Relaxed structures: Ga3B2As5

In Ga3B2As5, every Ga atom was replaced by Al or In. Each began in the structure of Ga3B2As5, and the atoms and the lattice relaxed within its symmetry.

Ga3B2As5 (Imm2), relaxed in HSE06 (VASP):
{"group": "Imm2", "cell": {"a": 3.72, "b": 18.645, "c": 5.399}, "sites": [["As", "2a", 0, 0, 0.2147], ["As", "4d", 0, 0.1864, 0.2223], ["As", "4d", 0, 0.4003, 0.2917], ["B", "4d", 0, 0.0944, 0.0031], ["Ga", "2b", 0, 0.5, 0], ["Ga", "4d", 0, 0.3006, 0.0006]]}

Ga3B2As5 (Imm2), relaxed in PBEsol (VASP):
{"group": "Imm2", "cell": {"a": 3.717, "b": 18.622, "c": 5.388}, "sites": [["As", "2b", 0, 0.5, 0.7852], ["As", "4d", 0, 0.0998, 0.7082], ["As", "4d", 0, 0.3137, 0.7776], ["B", "4d", 0, 0.4057, 0.9974], ["Ga", "2a", 0, 0, 0.0001], ["Ga", "4d", 0, 0.1996, 0.9991]]}

Ga3B2As5 (Imm2), relaxed in MS0 (VASP):
{"group": "Imm2", "cell": {"a": 3.725, "b": 18.662, "c": 5.396}, "sites": [["As", "2b", 0, 0.5, 0.2157], ["As", "4d", 0, 0.1001, 0.2904], ["As", "4d", 0, 0.3138, 0.2238], ["B", "4d", 0, 0.4057, 0.0031], ["Ga", "2a", 0, 0, 0.9999], ["Ga", "4d", 0, 0.2006, 0]]}

Al3B2As5 (Imm2), relaxed in HSE06 (VASP):
{"group": "Imm2", "cell": {"a": 3.711, "b": 18.674, "c": 5.431}, "sites": [["Al", "2b", 0, 0.5, 0.9998], ["Al", "4d", 0, 0.3004, 0.0017], ["As", "2a", 0, 0, 0.2132], ["As", "4d", 0, 0.1861, 0.2223], ["As", "4d", 0, 0.4002, 0.2918], ["B", "4d", 0, 0.0942, 0.0027]]}

Al3B2As5 (Imm2), relaxed in PBEsol (VASP):
{"group": "Imm2", "cell": {"a": 3.712, "b": 18.686, "c": 5.44}, "sites": [["Al", "2a", 0, 0, 0.0003], ["Al", "4d", 0, 0.1998, 0.9977], ["As", "2b", 0, 0.5, 0.7878], ["As", "4d", 0, 0.0999, 0.7073], ["As", "4d", 0, 0.3144, 0.7781], ["B", "4d", 0, 0.4061, 0.9978]]}

Al3B2As5 (Imm2), relaxed in MS0 (VASP):
{"group": "Imm2", "cell": {"a": 3.732, "b": 18.737, "c": 5.44}, "sites": [["Al", "2b", 0, 0.5, 0.0003], ["Al", "4d", 0, 0.3005, 0.9992], ["As", "2a", 0, 0, 0.7859], ["As", "4d", 0, 0.1861, 0.7777], ["As", "4d", 0, 0.4002, 0.7083], ["B", "4d", 0, 0.0942, 0.9967]]}

In3B2As5 (Imm2), relaxed in HSE06 (VASP):
{"group": "Imm2", "cell": {"a": 3.85, "b": 19.357, "c": 5.763}, "sites": [["As", "2b", 0, 0.5, 0.196], ["As", "4d", 0, 0.0993, 0.3093], ["As", "4d", 0, 0.3197, 0.2102], ["B", "4d", 0, 0.408, 0.0044], ["In", "2a", 0, 0, 0.9996], ["In", "4d", 0, 0.1992, 0.0033]]}

In3B2As5 (Imm2), relaxed in PBEsol (VASP):
{"group": "Imm2", "cell": {"a": 3.844, "b": 19.336, "c": 5.756}, "sites": [["As", "2a", 0, 0, 0.1954], ["As", "4d", 0, 0.18, 0.2098], ["As", "4d", 0, 0.4006, 0.3102], ["B", "4d", 0, 0.0918, 0.0035], ["In", "2b", 0, 0.5, 0.9998], ["In", "4d", 0, 0.3007, 0.0038]]}

In3B2As5 (Imm2), relaxed in MS0 (VASP):
{"group": "Imm2", "cell": {"a": 3.857, "b": 19.397, "c": 5.775}, "sites": [["As", "2b", 0, 0.5, 0.1964], ["As", "4d", 0, 0.0994, 0.3092], ["As", "4d", 0, 0.3199, 0.2102], ["B", "4d", 0, 0.4082, 0.0046], ["In", "2a", 0, 0, 0.9998], ["In", "4d", 0, 0.1995, 0.0029]]}

Al3B2As5 (Imm2), held on the lattice of Ga3B2As5, relaxed in HSE06 (VASP):
{"group": "Imm2", "cell": {"a": 3.72, "b": 18.644, "c": 5.399}, "sites": [["Al", "2a", 0, 0, 0.9995], ["Al", "4d", 0, 0.1997, 0.0016], ["As", "2b", 0, 0.5, 0.2135], ["As", "4d", 0, 0.0998, 0.2918], ["As", "4d", 0, 0.314, 0.2227], ["B", "4d", 0, 0.4059, 0.0024]]}

Al3B2As5 (Imm2), held on the lattice of Ga3B2As5, relaxed in PBEsol (VASP):
{"group": "Imm2", "cell": {"a": 3.717, "b": 18.622, "c": 5.388}, "sites": [["Al", "2a", 0, 0, 0.9993], ["Al", "4d", 0, 0.2, 0.0024], ["As", "2b", 0, 0.5, 0.2125], ["As", "4d", 0, 0.0999, 0.2926], ["As", "4d", 0, 0.3146, 0.2225], ["B", "4d", 0, 0.4061, 0.0016]]}

Al3B2As5 (Imm2), held on the lattice of Ga3B2As5, relaxed in MS0 (VASP):
{"group": "Imm2", "cell": {"a": 3.728, "b": 18.646, "c": 5.398}, "sites": [["Al", "2a", 0, 0, 0.9994], ["Al", "4d", 0, 0.1996, 0.001], ["As", "2b", 0, 0.5, 0.2142], ["As", "4d", 0, 0.0998, 0.2918], ["As", "4d", 0, 0.314, 0.2226], ["B", "4d", 0, 0.4059, 0.0029]]}
